Relaxed structures: GdTaO4

In GdTaO4, one Ta atom in 4 was replaced by Ti or Sn. All runs used one cell of 24 atoms, in which the atoms and the lattice relaxed.

Ti substituting for Ta in GdTaO4 (C2/c), 1 in 4, spin-polarized, relaxed in PBEsol:
24
Lattice="-0.2419 -5.4877 -3.8622 -0.2419 5.4877 -3.8622 6.9614 0 0.009" pbc="T T T"
O 4.043 -0.353 -6.871
Ti 2.187 1.095 -6.755
O 0.332 -0.353 -6.64
O 1.926 -2.309 -5.195
O 5.414 3.206 -5.175
O 2.312 0.317 -4.994
Ta 0.579 -1.054 -4.866
Gd 4.037 -1.454 -4.815
Gd 0.579 4.034 -4.833
O 5.743 0.349 -4.674
O 6.164 -2.282 -4.464
O 2.691 3.179 -4.454
O 3.774 -3.222 -3.248
O 0.322 2.304 -3.25
O 0.73 -0.329 -3.039
Gd 5.91 -4.012 -2.889
Ta 5.91 1.09 -2.889
Gd 2.429 1.428 -2.893
O 4.129 -0.329 -2.747
O 1.084 -3.222 -2.538
O 4.536 2.304 -2.537
O 6.077 0.349 -1.104
Ta 4.279 -1.054 -0.921
O 2.546 0.317 -0.793

Ti substituting for Ta in GdTaO4 (C2/c), 1 in 4, spin-polarized, relaxed in r2SCAN:
24
Lattice="-0.2422 -5.5249 -3.8727 -0.2422 5.5249 -3.8727 7.0259 0 0.0055" pbc="T T T"
O 4.09 -0.357 -6.913
Ti 2.211 1.089 -6.775
O 0.332 -0.357 -6.637
O 1.94 -2.311 -5.2
O 5.464 3.239 -5.192
O 2.34 0.325 -5.024
Ta 0.583 -1.074 -4.87
Gd 4.079 -1.45 -4.839
Gd 0.585 4.075 -4.839
O 5.789 0.362 -4.674
O 6.226 -2.286 -4.48
O 2.724 3.213 -4.477
O 3.803 -3.251 -3.251
O 0.324 2.308 -3.258
O 0.75 -0.344 -3.057
Gd 5.966 -4.05 -2.9
Ta 5.966 1.113 -2.9
Gd 2.453 1.434 -2.902
O 4.156 -0.344 -2.748
O 1.103 -3.251 -2.554
O 4.582 2.308 -2.547
O 6.143 0.362 -1.126
Ta 4.323 -1.074 -0.935
O 2.566 0.325 -0.781

Sn substituting for Ta in GdTaO4 (C2/c), 1 in 4, spin-polarized, relaxed in PBEsol:
24
Lattice="-0.2224 -5.4928 -3.8727 -0.2224 5.4928 -3.8727 7.0521 0 -0.0317" pbc="T T T"
O 4.095 -0.348 -6.967
Sn 2.255 1.084 -6.789
O 0.416 -0.348 -6.611
O 1.99 -2.323 -5.174
O 5.524 3.189 -5.181
Gd 4.128 -1.45 -4.862
O 2.396 0.298 -4.938
Ta 0.608 -1.101 -4.833
Gd 0.605 4.043 -4.843
O 5.839 0.34 -4.712
O 6.261 -2.304 -4.556
O 2.743 3.17 -4.532
O 3.956 -3.117 -3.271
O 0.348 2.301 -3.248
O 0.742 -0.333 -3.046
Gd 6.004 -4.023 -2.932
Ta 6.004 1.102 -2.932
Gd 2.478 1.432 -2.916
O 4.213 -0.333 -2.787
O 1 -3.117 -2.562
O 4.608 2.301 -2.585
O 6.169 0.34 -1.153
Ta 4.348 -1.101 -1
O 2.559 0.298 -0.895

Sn substituting for Ta in GdTaO4 (C2/c), 1 in 4, spin-polarized, relaxed in r2SCAN:
24
Lattice="-0.228 -5.5376 -3.8882 -0.228 5.5376 -3.8882 7.0937 0 -0.024" pbc="T T T"
O 4.103 -0.35 -7
Sn 2.261 1.058 -6.813
O 0.419 -0.35 -6.627
O 1.985 -2.329 -5.185
O 5.544 3.236 -5.204
O 2.407 0.309 -4.964
Gd 4.148 -1.452 -4.878
Gd 0.603 4.085 -4.861
Ta 0.608 -1.111 -4.849
O 5.86 0.358 -4.714
O 6.3 -2.302 -4.558
O 2.765 3.208 -4.554
O 3.956 -3.166 -3.277
O 0.339 2.308 -3.265
O 0.75 -0.351 -3.067
Gd 6.036 -4.058 -2.937
Ta 6.036 1.119 -2.937
Gd 2.489 1.442 -2.925
O 4.228 -0.351 -2.784
O 1.022 -3.166 -2.573
O 4.639 2.308 -2.585
O 6.212 0.358 -1.16
Ta 4.37 -1.111 -1.002
O 2.571 0.309 -0.887
